Relaxed structures: In3Ga2PAs4

In In3Ga2PAs4, one In atom in 9 (next to 1 As and 3 P) was replaced by Hg or Pb. All runs used one cell of 30 atoms, in which the atoms and the lattice relaxed.

In3Ga2PAs4 (Cm), relaxed in r2SCAN (GPAW):
{"group": "Cm", "cell": {"a": 7.216, "b": 4.168, "c": 17.206, "beta": 98.04}, "sites": [["As", "2a", 0.0007, 0, 0.0022], ["As", "2a", 0.1968, 0, 0.5902], ["As", "2a", 0.3002, 0.5, 0.401], ["As", "2a", 0.4042, 0, 0.2125], ["Ga", "2a", 0.3485, 0.5, 0.5454], ["Ga", "2a", 0.452, 0, 0.3563], ["In", "2a", 0.052, 0, 0.1561], ["In", "2a", 0.1483, 0.5, 0.9453], ["In", "2a", 0.2486, 0, 0.7453], ["P", "2a", 0.0988, 0.5, 0.7958]]}

Hg substituting for In (next to 1 As and 3 P) in In3Ga2PAs4 (Cm), 1 in 9, relaxed in PBEsol (VASP):
30
Lattice="-6.2329 3.5993 -0.0194 -6.2322 -3.5982 -0.0388 2.1569 1.2453 16.9631" pbc="T T T"
As -8.318 -0.004 -0.022
As -4.156 0.012 0.005
As -6.223 3.593 0.005
In -8.291 0.012 2.591
In -4.137 0.014 2.617
In -6.212 3.608 2.617
As -6.222 -1.191 3.575
As -8.298 2.405 3.575
As -4.142 2.407 3.601
Ga -6.198 -1.176 6.029
Ga -8.274 2.418 6.029
Ga -4.116 2.422 6.055
As -4.124 -2.378 6.777
As -6.2 1.219 6.783
As -2.044 1.216 6.796
Ga -10.332 1.214 9.229
Ga -6.207 1.215 9.259
Ga -2.038 1.241 9.268
As -8.279 0.019 9.988
As -4.118 0.02 9.988
As 0.035 0.023 10.008
Hg -8.247 0.037 12.636
In -4.094 0.031 12.642
In 0.057 0.037 12.661
P -6.182 -1.165 13.427
P -8.255 2.427 13.427
P -4.1 2.432 13.435
In -6.134 -1.157 15.937
In -4.075 2.446 15.949
In -1.992 -1.135 15.956

Pb substituting for In (next to 1 As and 3 P) in In3Ga2PAs4 (Cm), 1 in 9, relaxed in PBEsol (VASP):
30
Lattice="-6.2859 3.6273 -0.0002 -6.2876 -3.6301 -0.0004 2.0967 1.2105 17.0087" pbc="T T T"
As -8.394 -0.009 0.045
As -4.19 0.011 0.053
As -6.275 3.622 0.053
In -8.386 -0.004 2.676
In -4.19 0.004 2.686
In -6.281 3.626 2.686
As -6.288 -1.209 3.62
As -8.38 2.415 3.62
As -4.188 2.42 3.635
Ga -6.29 -1.211 6.076
Ga -8.383 2.414 6.076
Ga -4.188 2.42 6.087
As -4.193 -2.417 6.798
As -6.287 1.208 6.797
As -2.094 1.206 6.798
Ga -4.213 -2.406 9.255
Ga -6.265 1.221 9.255
Ga -2.094 1.183 9.256
As -8.382 -0.002 9.9
As -4.19 0.001 10.009
As -6.284 3.628 10.009
In -4.191 0 12.641
In 0 0 12.641
Pb -8.383 -0.002 12.657
P -6.203 -1.259 13.564
P -2.095 -1.114 13.564
P -4.273 2.37 13.568
In -6.274 -1.219 16.112
In -2.096 -1.195 16.112
In -4.201 2.412 16.117

Pb substituting for In (next to 1 As and 3 P) in In3Ga2PAs4 (Cm), 1 in 9, relaxed in r2SCAN (GPAW):
30
Lattice="-6.3037 3.638 -0.0003 -6.305 -3.6402 -0.0005 2.1027 1.214 17.0637" pbc="T T T"
As -8.417 -0.008 0.048
As -4.203 0.011 0.054
As -6.293 3.632 0.054
In -8.409 -0.003 2.686
In -4.201 0.004 2.694
In -6.298 3.637 2.694
As -6.305 -1.212 3.624
As -8.403 2.423 3.624
As -4.199 2.427 3.638
Ga -6.307 -1.213 6.087
Ga -8.406 2.422 6.087
Ga -4.199 2.427 6.097
As -4.205 -2.424 6.819
As -6.303 1.213 6.818
As -2.099 1.209 6.819
Ga -4.224 -2.413 9.282
Ga -6.283 1.224 9.282
Ga -2.1 1.187 9.283
As -8.405 -0.001 9.94
As -4.202 0 10.045
As 0.002 0 10.046
Pb -8.407 -0.002 12.703
In -4.203 -0.001 12.682
In 0 0 12.682
P -6.219 -1.264 13.613
P -2.102 -1.114 13.613
P -4.288 2.376 13.615
In -6.292 -1.222 16.172
In -2.102 -1.198 16.172
In -4.213 2.419 16.175
